Relaxed structures: KZnF3

In KZnF3, every K atom was replaced by Rb, Ag or Tl. Each began in the structure of KZnF3, and the atoms and the lattice relaxed within its symmetry.

AgZnF3 (Pm-3m), unstable to distortion according to a learned potential, relaxed in LDA (SIESTA):
{"group": "Pm-3m", "cell": {"a": 3.916}, "sites": [["Ag", "1a", 0, 0, 0], ["F", "3c", 0, 0.5, 0.5], ["Zn", "1b", 0.5, 0.5, 0.5]]}

TlZnF3 (Pm-3m), relaxed in PBEsol (our DFT code):
{"group": "Pm-3m", "cell": {"a": 4.115}, "sites": [["F", "3c", 0, 0.5, 0.5], ["Tl", "1a", 0, 0, 0], ["Zn", "1b", 0.5, 0.5, 0.5]]}

TlZnF3 (Pm-3m), relaxed in LDA (SIESTA):
{"group": "Pm-3m", "cell": {"a": 4.046}, "sites": [["F", "3c", 0, 0.5, 0.5], ["Tl", "1a", 0, 0, 0], ["Zn", "1b", 0.5, 0.5, 0.5]]}

AgZnF3 (Pm-3m), held on the lattice of KZnF3, relaxed in r2SCAN (our DFT code):
{"group": "Pm-3m", "cell": {"a": 4.046}, "sites": [["Ag", "1a", 0, 0, 0], ["F", "3c", 0, 0.5, 0.5], ["Zn", "1b", 0.5, 0.5, 0.5]]}

AgZnF3 (Pm-3m), held on the lattice of KZnF3, relaxed in PBEsol (our DFT code):
{"group": "Pm-3m", "cell": {"a": 4.052}, "sites": [["Ag", "1a", 0, 0, 0], ["F", "3c", 0, 0.5, 0.5], ["Zn", "1b", 0.5, 0.5, 0.5]]}

AgZnF3 (Pm-3m), held on the lattice of KZnF3, relaxed in LDA (SIESTA):
{"group": "Pm-3m", "cell": {"a": 3.982}, "sites": [["Ag", "1a", 0, 0, 0], ["F", "3c", 0, 0.5, 0.5], ["Zn", "1b", 0.5, 0.5, 0.5]]}
